Relaxed structures: IrSn

The amount of Co in IrSn was varied, by putting it in place of one Sn atom in cells of 36, 24 and 12 atoms. In each cell the atoms and the lattice relaxed.

Co substituting for Sn in IrSn (P63/mmc), 5.56% Co, spin-polarized, relaxed in r2SCAN:
{"group": "R3m", "cell": {"a": 11.904, "c": 16.892}, "sites": [["Co", "3a", 0, 0, 0.029], ["Ir", "9b", 0.2092, 0.1046, 0.9472], ["Ir", "9b", 0.2132, 0.1066, 0.1075], ["Ir", "9b", 0.2195, 0.1097, 0.4458], ["Ir", "9b", 0.2204, 0.1102, 0.2779], ["Ir", "9b", 0.2214, 0.4428, 0.2782], ["Ir", "9b", 0.2221, 0.111, 0.7768], ["Sn", "3a", 0, 0, 0.3616], ["Sn", "3a", 0, 0, 0.6934], ["Sn", "9b", 0.1046, 0.5523, 0.198], ["Sn", "9b", 0.1068, 0.5534, 0.5251], ["Sn", "9b", 0.1109, 0.2219, 0.1936], ["Sn", "18c", 0.0009, 0.3359, 0.6943]]}

Co substituting for Sn in IrSn (P63/mmc), 5.56% Co, spin-polarized, relaxed in PBEsol:
{"group": "R3m", "cell": {"a": 11.87, "c": 16.763}, "sites": [["Co", "3a", 0, 0, 0.7063], ["Ir", "9b", 0.199, 0.0995, 0.6143], ["Ir", "9b", 0.2123, 0.1062, 0.7739], ["Ir", "9b", 0.2178, 0.1089, 0.1127], ["Ir", "9b", 0.2198, 0.1099, 0.9437], ["Ir", "9b", 0.2214, 0.4429, 0.1093], ["Ir", "9b", 0.2216, 0.4431, 0.9449], ["Sn", "3a", 0, 0, 0.0275], ["Sn", "3a", 0, 0, 0.3606], ["Sn", "9b", 0.1017, 0.5508, 0.8663], ["Sn", "9b", 0.1064, 0.5532, 0.1899], ["Sn", "9b", 0.1098, 0.5549, 0.5267], ["Sn", "18c", 0.002, 0.3375, 0.36]]}

Co substituting for Sn in IrSn (P63/mmc), 8.33% Co, spin-polarized, relaxed in r2SCAN:
{"group": "P-62m", "cell": {"a": 6.86, "c": 11.243}, "sites": [["Co", "1a", 0, 0, 0], ["Ir", "6i", 0, 0.6697, 0.3741], ["Ir", "6i", 0, 0.6825, 0.1199], ["Sn", "1b", 0, 0, 0.5], ["Sn", "2c", "1/3", "2/3", 0], ["Sn", "2d", "1/3", "2/3", 0.5], ["Sn", "6i", 0, 0.3411, 0.2463]]}

Co substituting for Sn in IrSn (P63/mmc), 8.33% Co, spin-polarized, relaxed in PBEsol:
{"group": "P-62m", "cell": {"a": 6.845, "c": 11.148}, "sites": [["Co", "1b", 0, 0, 0.5], ["Ir", "6i", 0, 0.6707, 0.126], ["Ir", "6i", 0, 0.6871, 0.3803], ["Sn", "1a", 0, 0, 0], ["Sn", "2c", "1/3", "2/3", 0], ["Sn", "2d", "1/3", "2/3", 0.5], ["Sn", "6i", 0, 0.3435, 0.2535]]}

Co substituting for Sn in IrSn (P63/mmc), 16.7% Co, spin-polarized, relaxed in r2SCAN:
{"group": "R32", "cell": {"a": 6.822, "c": 16.79}, "sites": [["Co", "3a", 0, 0, 0], ["Ir", "18f", 0.0031, 0.6835, 0.9198], ["Sn", "6c", 0, 0, 0.3347], ["Sn", "9e", 0, 0.3261, 0.5]]}

Co substituting for Sn in IrSn (P63/mmc), 16.7% Co, spin-polarized, relaxed in PBEsol:
{"group": "R32", "cell": {"a": 6.803, "c": 16.636}, "sites": [["Co", "3b", 0, 0, 0.5], ["Ir", "18f", 0.0043, 0.6877, 0.4199], ["Sn", "6c", 0, 0, 0.165], ["Sn", "9d", 0, 0.3241, 0]]}

Co substituting for Sn in IrSn (P63/mmc), 16.7% Co, spin-polarized, relaxed in HSE06:
{"group": "R32", "cell": {"a": 6.741, "c": 17.06}, "sites": [["Co", "3b", 0, 0, 0.5], ["Ir", "18f", 0.0031, 0.6563, 0.0854], ["Sn", "6c", 0, 0, 0.1614], ["Sn", "9d", 0, 0.3221, 0]]}
